Relaxed structures: La2Rh2Pd

Films of La2Rh2Pd with (101) faces were cut to different thicknesses. Each has the bulk's composition, and bare surfaces. Indices refer to the conventional cell of the ordered crystal (P4/mbm). The in-plane lattice was held at the bulk's, and all atoms relaxed.

The (101) surface of La2Rh2Pd (P4/mbm), 3.4 Å film, relaxed in r2SCAN:
10
Lattice="7.4478 0 0 0 8.4163 0 0 0 15.9469" pbc="T T F"
La 5.395 0.879 6.512
Rh 1.223 1.807 7.482
La 1.662 4.757 7.451
Rh 2.819 6.728 7.714
Pd 0.072 7.399 7.816
Pd 3.796 2.48 8.131
Rh 6.543 3.151 8.232
La 5.386 5.122 8.496
Rh 4.947 8.071 8.465
La 1.671 0.584 9.435

The (101) surface of La2Rh2Pd (P4/mbm), 3.4 Å film, relaxed in PBEsol:
10
Lattice="7.3501 0 0 0 8.309 0 0 0 15.9469" pbc="T T F"
La 5.365 0.928 6.515
Rh 1.215 1.747 7.458
La 1.601 4.665 7.488
Rh 2.782 6.666 7.71
Pd 0.062 7.304 7.784
Pd 3.737 2.449 8.163
Rh 6.457 3.087 8.237
La 5.276 5.088 8.459
Rh 4.89 8.006 8.489
La 1.69 0.516 9.432

The (101) surface of La2Rh2Pd (P4/mbm), 5.1 Å film, relaxed in r2SCAN:
15
Lattice="7.4478 0 0 0 8.4163 0 0 0 17.6608" pbc="T T F"
La 6.097 1.619 6.661
Rh 2.371 6.905 7.073
La 1.543 4.533 7.554
Rh 4.469 0.036 7.664
Pd 7.309 7.581 7.663
La 5.149 5.573 7.969
Rh 1.112 1.625 8.805
Pd 3.724 2.378 8.83
Rh 6.336 3.13 8.856
La 2.299 7.599 9.692
Rh 2.979 4.719 9.997
Pd 0.139 5.591 9.998
La 5.905 0.223 10.107
Rh 5.077 6.267 10.587
La 1.351 3.136 11

The (101) surface of La2Rh2Pd (P4/mbm), 5.1 Å film, relaxed in PBEsol:
15
Lattice="7.3501 0 0 0 8.309 0 0 0 17.6608" pbc="T T F"
La 6.141 1.652 6.803
Rh 2.326 6.852 7.13
La 1.511 4.461 7.551
Rh 4.404 0.057 7.725
Pd 7.192 7.453 7.721
La 5.04 5.515 7.921
Rh 1.124 1.549 8.565
Pd 3.675 2.347 8.83
Rh 6.226 3.146 9.096
La 2.31 7.489 9.74
Rh 2.946 4.638 9.936
Pd 0.158 5.551 9.94
La 5.839 0.233 10.11
Rh 5.024 6.152 10.531
La 1.209 3.042 10.858

The (101) surface of La2Rh2Pd (P4/mbm), 6.9 Å film, relaxed in r2SCAN:
20
Lattice="7.4478 0 0 0 8.4163 0 0 0 19.3746" pbc="T T F"
La 5.71 1.383 6.475
Rh 2.673 6.462 7.029
Pd 0.179 7.732 7.405
Rh 3.773 0.491 7.461
La 1.721 4.384 7.635
La 5.324 5.631 8.3
Rh 1.426 1.613 8.42
Rh 6.652 3.1 8.761
Pd 3.886 2.8 8.931
La 2.17 7.53 9.632
La 5.894 0.518 9.743
Pd 0.162 5.249 10.444
Rh 2.929 4.949 10.613
Rh 5.15 6.435 10.955
La 1.6 2.417 11.075
La 5.445 3.665 11.74
Rh 0.049 7.557 11.913
Pd 3.903 0.316 11.97
Rh 6.397 1.587 12.345
La 1.986 6.665 12.9

The (101) surface of La2Rh2Pd (P4/mbm), 6.9 Å film, relaxed in PBEsol:
20
Lattice="7.3501 0 0 0 8.309 0 0 0 19.3746" pbc="T T F"
La 5.74 1.462 6.541
Rh 2.625 6.408 7.072
Pd 0.113 7.566 7.444
Rh 3.812 0.458 7.515
La 1.64 4.323 7.672
La 5.189 5.558 8.31
Rh 1.417 1.554 8.368
Rh 6.57 3.077 8.8
Pd 3.823 2.749 8.957
La 2.147 7.473 9.625
La 5.822 0.473 9.749
Pd 0.148 5.197 10.418
Rh 2.895 4.869 10.575
Rh 5.092 6.392 11.006
La 1.514 2.388 11.064
La 5.315 3.623 11.702
Pd 3.788 0.38 11.93
Rh 0.137 7.488 11.86
Rh 6.3 1.537 12.302
La 2.065 6.484 12.833
